Relaxed structures: PtS2

One point defect at a time was put into PtS2: S vacancy; S-on-Pt antisite; Pt interstitial. The perfect cell has 27 atoms. Its lattice was held, and the atoms relaxed.

A neutral S vacancy in PtS2 (P-3m1), 27-atom cell, relaxed in PBE+D3(BJ) (GPAW):
{"group": "R3m", "cell": {"a": 10.752, "c": 13.928}, "sites": [["Pt", "9b", 0.1092, 0.2183, 0.5527], ["Pt", "9b", 0.1102, 0.5551, 0.8885], ["Pt", "9b", 0.1109, 0.2218, 0.891], ["S", "3a", 0, 0, 0.3085], ["S", "3a", 0, 0, 0.9783], ["S", "9b", 0.2151, 0.1076, 0.8028], ["S", "9b", 0.2186, 0.1093, 0.4699], ["S", "9b", 0.2218, 0.4435, 0.8032], ["S", "18c", 0.0003, 0.3296, 0.6412]]}

A neutral S-on-Pt antisite in PtS2 (P-3m1), 27-atom cell, relaxed in PBE+D3(BJ) (GPAW):
{"group": "R-3m", "cell": {"a": 10.752, "c": 13.928}, "sites": [["Pt", "6c", 0, 0, 0.3328], ["Pt", "18f", 0, 0.3336, 0], ["S", "3a", 0, 0, 0], ["S", "18h", 0.1046, 0.5523, 0.5748], ["S", "18h", 0.1104, 0.5552, 0.9132], ["S", "18h", 0.1109, 0.2217, 0.5806]]}

A neutral Pt interstitial in PtS2 (P-3m1), 27-atom cell, relaxed in PBE+D3(BJ) (GPAW):
{"group": "R-3m", "cell": {"a": 10.752, "c": 13.928}, "sites": [["Pt", "3a", 0, 0, 0], ["Pt", "3b", 0, 0, 0.5], ["Pt", "6c", 0, 0, 0.307], ["Pt", "18f", 0, 0.3363, 0], ["S", "18h", 0.101, 0.5505, 0.9036], ["S", "18h", 0.1098, 0.2195, 0.591], ["S", "18h", 0.1107, 0.5554, 0.5794]]}
